Orthorhombic RuNi4Si10 from first principles

RuNi4Si10 was built from CoNi4Si10 (Immm; itself made from NiSi2 by substitution) by replacing Co by Ru.

Method
The geometry is from PBE (420 eV cutoff) under symmetry constraints. Values from the machine-learned potential PET-OMat-S follow a separate relaxation.

Computing times, on virtual CPUs of a shared Intel Xeon (Granite Rapids) server
Method | k-points | One run
PBE | 8×8×8 | 2 min on 2 CPUs
PET-OMat-S | n/a | under 1 s on 1 CPU
One run is the wall time to compute the 15-atom cell from scratch, at fixed geometry with those k-points, plus any analysis of its bands, orbitals and charges, which differs between methods.

The density of states is a broadened average over interpolated bands, and can be 20% or more from the value at the Fermi level itself. The properties listed below are for a state with no moment on Ni.

Structure
The crystal is orthorhombic (Immm). Its primitive cell in POSCAR format:
RuNi4Si10
1.0
-3.8609 0 0
0 5.4809 0
1.9305 -2.7405 -9.7198
Si Ru Ni
10 1 4
Direct
0.1028 0.3552 0.2056
0.1028 0.8504 0.2056
0.5 0.729 0
0.5 0.271 0
0.8972 0.1496 0.7944
0.8972 0.6448 0.7944
0.3 0.5561 0.6
0.3 0.0439 0.6
0.7 0.9561 0.4
0.7 0.4439 0.4
0 0 0
0.6053 0.6053 0.2106
0.3947 0.3947 0.7894
0.7964 0.7964 0.5928
0.2036 0.2036 0.4072

Stability
At 0 K, PET-OMat-S finds no imaginary vibration in a supercell of 60 atoms.

Properties
Property | PBE | PET-OMat-S
Formation energy (eV/atom) | −0.380 | −0.369
Volume per atom (Å³) | 13.71 | 13.66
Bulk modulus (GPa) | n/a | 156
Density of states within 0.4 eV of E_F (states/eV per atom) | 0.22 | n/a

It has no band gap in PBE, and the states at the Fermi level are mainly Si p, Ni d and Si s. The tight-binding model GFN1-xTB has no result, as it relaxes the crystal to another structure.